SrMg4Zr (P-6m2)

This crystal was built from SrMg4Ti (P-6m2; itself made from Mg2Y by substitution) by replacing Ti by Zr.

LDA: plane-wave DFT (VASP), gave the structure
SevenNet-l3i5: machine-learned potential, relaxed for itself
r2SCAN: meta-GGA DFT (VASP), at the LDA geometry

Computing times, on virtual CPUs of a shared server
Method | k-points | One run
LDA (VASP) | 6×6×3 | 2 min on 1 CPU
r2SCAN (VASP) | 6×6×3 | 4.5 min on 2 CPUs
SevenNet-l3i5 | n/a | under 1 s on 1 CPU
One run is the wall time to compute the 12-atom cell from scratch, at fixed geometry with those k-points, plus any analysis of its bands, orbitals and charges, which differs between methods.

The density of states is a broadened average over interpolated bands, and can be 20% or more from the value at the Fermi level itself.

The crystal is hexagonal, P-6m2 (No. 187), with a = 5.962 Å, c = 9.682 Å. Its sites are Mg 2h (1/3, 2/3, 0.247), 3j (0.5006, 0.0011, 0), 3k (0.1624, 0.3249, 1/2); Zr 2g (0, 0, 0.146); Sr 2i (2/3, 1/3, 0.303).

At 0 K, SevenNet-l3i5 finds no imaginary vibration in a supercell of 48 atoms. In LDA it is unstable against its elements.

Property | Method and value
Formation energy (eV/atom) | LDA gives 0.113, SevenNet-l3i5 gives 0.066
Volume per atom (Å³) | LDA gives 24.84, SevenNet-l3i5 gives 26.94
Bulk modulus (GPa) | SevenNet-l3i5 gives 36
Density of states within 0.4 eV of E_F (states/eV per atom) | LDA gives 1.01, r2SCAN gives 0.92

It has no band gap in LDA.